Orthorhombic InGaB2As4 from first principles

This crystal was built from InGaB2P4 (Amm2; itself made from GaP by substitution) by replacing P by As.

How was it computed?
PBEsol: plane-wave DFT (our DFT code), gave the structure
HSE06: hybrid DFT (our DFT code), relaxed for itself
PET-MAD-S 1.6: machine-learned potential, relaxed for itself

Computing times, on virtual CPUs of a shared AMD EPYC server
Method | k-points | One run
PBEsol (our DFT code) | 10×6×6 | 1.8 min on 1 CPU
r2SCAN (VASP) | 10×6×6 | not given
HSE06 (our DFT code) | 10×6×6 | 70 s on 8 CPUs
PET-MAD-S 1.6 | n/a | under 1 s on 1 CPU
One run is the wall time to compute the 8-atom cell from scratch, at fixed geometry with those k-points, plus any analysis of its bands, orbitals and charges, which differs between methods.

Where are the atoms?
The crystal is orthorhombic (Amm2). Its primitive cell in POSCAR format:
InGaB2As4
1.0
3.6884 0 0
0 3.6998 5.5523
0 -3.6998 5.5523
B As Ga In
2 4 1 1
Direct
0.5 0.0017 0.4987
0.5 0.4987 0.0017
0.5 0.6428 0.6428
0 0.5943 0.1081
0 0.1081 0.5943
0.5 0.1552 0.1552
0 0.4988 0.4988
0 0.0005 0.0005

What is known of its stability?
At 0 K, PBEsol finds no imaginary vibration at the zone centre. In PBEsol it is unstable against its elements.

What does the calculation predict?
Band gap (eV): PBEsol gives 0.00, HSE06 gives 0.68
Formation energy (eV/atom): PBEsol gives 0.123, HSE06 gives 0.035, PET-MAD-S 1.6 gives 0.011
Volume per atom (Å³): PBEsol gives 18.94, HSE06 gives 19.11, PET-MAD-S 1.6 gives 19.15
Bulk modulus (GPa): PBEsol gives 87, PET-MAD-S 1.6 gives 86

It has no band gap in PBEsol.